Relaxed structures: YSc2InN

Biaxial strain was applied to YSc2InN in the (100) plane. Positive strain is tensile. The atoms and the rest of the lattice relaxed, so that the only stress is the imposed one.

YSc2InN (P4/mmm), relaxed in PBEsol (Quantum ESPRESSO):
{"group": "P4/mmm", "cell": {"a": 4.46, "c": 4.703}, "sites": [["In", "1c", 0.5, 0.5, 0], ["N", "1b", 0, 0, 0.5], ["Sc", "2e", 0, 0.5, 0.5], ["Y", "1a", 0, 0, 0]]}

YSc2InN (P4/mmm), relaxed in OFR2 (VASP):
{"group": "P4/mmm", "cell": {"a": 4.479, "c": 4.717}, "sites": [["In", "1c", 0.5, 0.5, 0], ["N", "1b", 0, 0, 0.5], ["Sc", "2e", 0, 0.5, 0.5], ["Y", "1a", 0, 0, 0]]}

YSc2InN (P4/mmm), -1.5% biaxial strain in the (100) plane, relaxed in r2SCAN (VASP):
{"group": "Pmmm", "cell": {"a": 4.444, "b": 4.55, "c": 4.677}, "sites": [["In", "1f", 0.5, 0.5, 0], ["N", "1c", 0, 0, 0.5], ["Sc", "1d", 0.5, 0, 0.5], ["Sc", "1g", 0, 0.5, 0.5], ["Y", "1a", 0, 0, 0]]}

YSc2InN (P4/mmm), -1.5% biaxial strain in the (100) plane, relaxed in PBEsol (Quantum ESPRESSO):
{"group": "Pmmm", "cell": {"a": 4.393, "b": 4.496, "c": 4.633}, "sites": [["In", "1f", 0.5, 0.5, 0], ["N", "1c", 0, 0, 0.5], ["Sc", "1d", 0.5, 0, 0.5], ["Sc", "1g", 0, 0.5, 0.5], ["Y", "1a", 0, 0, 0]]}

YSc2InN (P4/mmm), -1.5% biaxial strain in the (100) plane, relaxed in OFR2 (VASP):
{"group": "Pmmm", "cell": {"a": 4.412, "b": 4.516, "c": 4.646}, "sites": [["In", "1f", 0.5, 0.5, 0], ["N", "1c", 0, 0, 0.5], ["Sc", "1d", 0.5, 0, 0.5], ["Sc", "1g", 0, 0.5, 0.5], ["Y", "1a", 0, 0, 0]]}

YSc2InN (P4/mmm), +1.5% biaxial strain in the (100) plane, relaxed in r2SCAN (VASP):
{"group": "Pmmm", "cell": {"a": 4.475, "b": 4.579, "c": 4.82}, "sites": [["In", "1f", 0.5, 0.5, 0], ["N", "1c", 0, 0, 0.5], ["Sc", "1d", 0.5, 0, 0.5], ["Sc", "1g", 0, 0.5, 0.5], ["Y", "1a", 0, 0, 0]]}

YSc2InN (P4/mmm), +1.5% biaxial strain in the (100) plane, relaxed in PBEsol (Quantum ESPRESSO):
{"group": "Pmmm", "cell": {"a": 4.425, "b": 4.527, "c": 4.774}, "sites": [["In", "1f", 0.5, 0.5, 0], ["N", "1c", 0, 0, 0.5], ["Sc", "1d", 0.5, 0, 0.5], ["Sc", "1g", 0, 0.5, 0.5], ["Y", "1a", 0, 0, 0]]}

YSc2InN (P4/mmm), +1.5% biaxial strain in the (100) plane, relaxed in OFR2 (VASP):
{"group": "Pmmm", "cell": {"a": 4.443, "b": 4.546, "c": 4.788}, "sites": [["In", "1f", 0.5, 0.5, 0], ["N", "1c", 0, 0, 0.5], ["Sc", "1d", 0.5, 0, 0.5], ["Sc", "1g", 0, 0.5, 0.5], ["Y", "1a", 0, 0, 0]]}

YSc2InN (P4/mmm), +3% biaxial strain in the (100) plane, relaxed in r2SCAN (VASP):
{"group": "Pmmm", "cell": {"a": 4.439, "b": 4.647, "c": 4.891}, "sites": [["In", "1f", 0.5, 0.5, 0], ["N", "1c", 0, 0, 0.5], ["Sc", "1d", 0.5, 0, 0.5], ["Sc", "1g", 0, 0.5, 0.5], ["Y", "1a", 0, 0, 0]]}

YSc2InN (P4/mmm), +3% biaxial strain in the (100) plane, relaxed in PBEsol (Quantum ESPRESSO):
{"group": "Pmmm", "cell": {"a": 4.392, "b": 4.594, "c": 4.844}, "sites": [["In", "1f", 0.5, 0.5, 0], ["N", "1c", 0, 0, 0.5], ["Sc", "1d", 0.5, 0, 0.5], ["Sc", "1g", 0, 0.5, 0.5], ["Y", "1a", 0, 0, 0]]}

YSc2InN (P4/mmm), +3% biaxial strain in the (100) plane, relaxed in OFR2 (VASP):
{"group": "Pmmm", "cell": {"a": 4.408, "b": 4.613, "c": 4.859}, "sites": [["In", "1f", 0.5, 0.5, 0], ["N", "1c", 0, 0, 0.5], ["Sc", "1d", 0.5, 0, 0.5], ["Sc", "1g", 0, 0.5, 0.5], ["Y", "1a", 0, 0, 0]]}

YSc2InN (P4/mmm), +3% biaxial strain in the (100) plane, other dimensions held, relaxed in r2SCAN (VASP):
{"group": "Pmmm", "cell": {"a": 4.511, "b": 4.647, "c": 4.891}, "sites": [["In", "1f", 0.5, 0.5, 0], ["N", "1c", 0, 0, 0.5], ["Sc", "1d", 0.5, 0, 0.5], ["Sc", "1g", 0, 0.5, 0.5], ["Y", "1a", 0, 0, 0]]}

YSc2InN (P4/mmm), +3% biaxial strain in the (100) plane, other dimensions held, relaxed in PBEsol (Quantum ESPRESSO):
{"group": "Pmmm", "cell": {"a": 4.46, "b": 4.594, "c": 4.844}, "sites": [["In", "1f", 0.5, 0.5, 0], ["N", "1c", 0, 0, 0.5], ["Sc", "1d", 0.5, 0, 0.5], ["Sc", "1g", 0, 0.5, 0.5], ["Y", "1a", 0, 0, 0]]}

YSc2InN (P4/mmm), +3% biaxial strain in the (100) plane, other dimensions held, relaxed in OFR2 (VASP):
{"group": "Pmmm", "cell": {"a": 4.479, "b": 4.613, "c": 4.859}, "sites": [["In", "1f", 0.5, 0.5, 0], ["N", "1c", 0, 0, 0.5], ["Sc", "1d", 0.5, 0, 0.5], ["Sc", "1g", 0, 0.5, 0.5], ["Y", "1a", 0, 0, 0]]}
